Relaxed structures: ScCo2Ga3

In ScCo2Ga3, a fraction x of the Sc atoms was replaced by Ti. Every composition used one cell of 12 atoms with 2 of these sites, and the atoms and the lattice relaxed.

ScCo2Ga3 (Cmcm), relaxed in PBEsol (our DFT code):
{"group": "Cmcm", "cell": {"a": 8.61, "b": 7.671, "c": 5.202}, "sites": [["Co", "8e", 0.2309, 0.5, 0], ["Ga", "4c", 0, 0.4883, 0.25], ["Ga", "8g", 0.17, 0.2294, 0.75], ["Sc", "4c", 0, 0.117, 0.25]]}

ScCo2Ga3 (Cmcm), relaxed in WC (GPAW):
{"group": "Cmcm", "cell": {"a": 8.62, "b": 7.734, "c": 5.225}, "sites": [["Co", "8e", 0.2321, 0.5, 0], ["Ga", "4c", 0, 0.4823, 0.25], ["Ga", "8g", 0.1699, 0.2304, 0.75], ["Sc", "4c", 0, 0.1137, 0.25]]}

ScCo2Ga3 (Cmcm), relaxed in HISS (our DFT code):
{"group": "Cmcm", "cell": {"a": 8.56, "b": 7.615, "c": 5.253}, "sites": [["Co", "8e", 0.2296, 0.5, 0], ["Ga", "4c", 0, 0.4921, 0.25], ["Ga", "8g", 0.1752, 0.2278, 0.75], ["Sc", "4c", 0, 0.1151, 0.25]]}

ScCo2Ga3 (Cmcm), relaxed in HSE06 (our DFT code):
{"group": "Cmcm", "cell": {"a": 8.605, "b": 7.686, "c": 5.264}, "sites": [["Co", "8e", 0.2305, 0.5, 0], ["Ga", "4c", 0, 0.4895, 0.25], ["Ga", "8g", 0.1742, 0.2285, 0.75], ["Sc", "4c", 0, 0.1146, 0.25]]}

ScCo2Ga3 (Cmcm), relaxed in vdW-DF-cx (SIESTA):
{"group": "Cmcm", "cell": {"a": 8.621, "b": 7.747, "c": 5.226}, "sites": [["Co", "8e", 0.2329, 0.5, 0], ["Ga", "4c", 0, 0.4796, 0.25], ["Ga", "8g", 0.168, 0.2306, 0.75], ["Sc", "4c", 0, 0.1137, 0.25]]}

ScTiCo4Ga6 (Amm2), relaxed in PBEsol (our DFT code):
{"group": "Amm2", "cell": {"a": 5.144, "b": 8.382, "c": 7.762}, "sites": [["Co", "8f", 0.2517, 0.2378, 0.4926], ["Ga", "2a", 0, 0, 0.4719], ["Ga", "2b", 0.5, 0, 0.544], ["Ga", "4d", 0, 0.1658, 0.7617], ["Ga", "4e", 0.5, 0.1699, 0.2319], ["Sc", "2a", 0, 0, 0.1112], ["Ti", "2b", 0.5, 0, 0.9156]]}

ScTiCo4Ga6 (Amm2), relaxed in WC (GPAW):
{"group": "Amm2", "cell": {"a": 5.163, "b": 8.398, "c": 7.826}, "sites": [["Co", "8f", 0.2517, 0.2387, 0.4922], ["Ga", "2a", 0, 0, 0.4671], ["Ga", "2b", 0.5, 0, 0.5496], ["Ga", "4d", 0, 0.1663, 0.7605], ["Ga", "4e", 0.5, 0.17, 0.2326], ["Sc", "2a", 0, 0, 0.1091], ["Ti", "2b", 0.5, 0, 0.9192]]}

ScTiCo4Ga6 (Amm2), relaxed in SCAN+rVV10 (VASP):
{"group": "Amm2", "cell": {"a": 5.146, "b": 8.386, "c": 7.698}, "sites": [["Co", "8f", 0.2522, 0.2372, 0.4933], ["Ga", "2a", 0, 0, 0.4824], ["Ga", "2b", 0.5, 0, 0.5304], ["Ga", "4d", 0, 0.1656, 0.765], ["Ga", "4e", 0.5, 0.1713, 0.2304], ["Sc", "2a", 0, 0, 0.1165], ["Ti", "2b", 0.5, 0, 0.9069]]}

ScTiCo4Ga6 (Amm2), relaxed in HISS (our DFT code):
{"group": "Amm2", "cell": {"a": 5.216, "b": 8.285, "c": 7.72}, "sites": [["Co", "8f", 0.2508, 0.2381, 0.4916], ["Ga", "2a", 0, 0, 0.4758], ["Ga", "2b", 0.5, 0, 0.5409], ["Ga", "4d", 0, 0.1721, 0.7619], ["Ga", "4e", 0.5, 0.175, 0.2306], ["Sc", "2a", 0, 0, 0.1088], ["Ti", "2b", 0.5, 0, 0.9232]]}

ScTiCo4Ga6 (Amm2), relaxed in HSE06 (our DFT code):
{"group": "Amm2", "cell": {"a": 5.218, "b": 8.331, "c": 7.802}, "sites": [["Co", "8f", 0.2511, 0.2391, 0.4914], ["Ga", "2a", 0, 0, 0.4736], ["Ga", "2b", 0.5, 0, 0.5429], ["Ga", "4d", 0, 0.1708, 0.7613], ["Ga", "4e", 0.5, 0.1744, 0.2311], ["Sc", "2a", 0, 0, 0.1093], ["Ti", "2b", 0.5, 0, 0.9239]]}

ScTiCo4Ga6 (Amm2), relaxed in vdW-DF-cx (SIESTA):
{"group": "Amm2", "cell": {"a": 5.161, "b": 8.398, "c": 7.852}, "sites": [["Co", "8f", 0.2521, 0.2396, 0.492], ["Ga", "2a", 0, 0, 0.4651], ["Ga", "2b", 0.5, 0, 0.5531], ["Ga", "4d", 0, 0.1651, 0.7596], ["Ga", "4e", 0.5, 0.1684, 0.2331], ["Sc", "2a", 0, 0, 0.1087], ["Ti", "2b", 0.5, 0, 0.9194]]}

TiCo2Ga3 (Cmcm), relaxed in PBEsol (our DFT code):
{"group": "Cmcm", "cell": {"a": 8.266, "b": 7.804, "c": 5.064}, "sites": [["Co", "8e", 0.242, 0.5, 0], ["Ga", "4c", 0, 0.4428, 0.25], ["Ga", "8g", 0.1666, 0.2397, 0.75], ["Ti", "4c", 0, 0.081, 0.25]]}

TiCo2Ga3 (Cmcm), relaxed in HSE06 (our DFT code):
{"group": "Cmcm", "cell": {"a": 8.159, "b": 7.869, "c": 5.151}, "sites": [["Co", "8e", 0.2459, 0.5, 0], ["Ga", "4c", 0, 0.4452, 0.25], ["Ga", "8g", 0.1717, 0.2407, 0.75], ["Ti", "4c", 0, 0.0754, 0.25]]}
